Crystal record: Ta2ZrN3 (P-6m2)

Ta2ZrN3 was modelled from Ta2NbN3 (P63/mmc; itself made from TaN by substitution) by rearranging the Nb and Ta atoms into a pattern of space group P-6m2, then replacing Nb by Zr.

Structure relaxed by PBEsol in the program Quantum ESPRESSO. Relaxed separately: the machine-learned potential PET-OMat-S and PBE (VASP).

Computing times, on virtual CPUs of a shared server
Method | k-points | One run
PBEsol (Quantum ESPRESSO) | 12×12×2 | 1.7 min on 8 CPUs
PBE (VASP) | 12×12×2 | not given
PET-OMat-S | n/a | under 1 s on 1 CPU
One run is the wall time to compute the 12-atom cell from scratch, at fixed geometry with those k-points, plus any analysis of its bands, orbitals and charges, which differs between methods.

The density of states is a broadened average over interpolated bands, and can be 20% or more from the value at the Fermi level itself.

The crystal is hexagonal (P-6m2). Its primitive cell in extended XYZ format, in Å:
12
Lattice="2.9592 0 0 -1.4796 2.5628 0 0 0 17.5392" pbc="T T T"
N 1.48 0.854 4.511
N 0 1.709 1.462
N 1.48 0.854 10.231
N 0 1.709 7.344
N 1.48 0.854 15.951
N 0 1.709 13.118
Zr 0 0 17.525
Zr 0 0 2.937
Ta 0 0 8.781
Ta 0 0 5.877
Ta 0 0 11.681
Ta 0 0 14.585

Formation energy (eV/atom): PBEsol gives −1.244, PET-OMat-S gives −1.071, PBE gives −1.034
Volume per atom (Å³): PBEsol gives 11.08, PET-OMat-S gives 11.46, PBE gives 11.43
Bulk modulus (GPa): PET-OMat-S gives 275
Density of states within 0.4 eV of E_F (states/eV per atom): PBEsol gives 0.37, PBE gives 0.38

It has no band gap in PBEsol, and the states at the Fermi level are mainly Ta d and Zr d.

At 0 K, PET-OMat-S finds it unstable, with imaginary vibration in a supercell of 48 atoms (down to 46i cm⁻¹).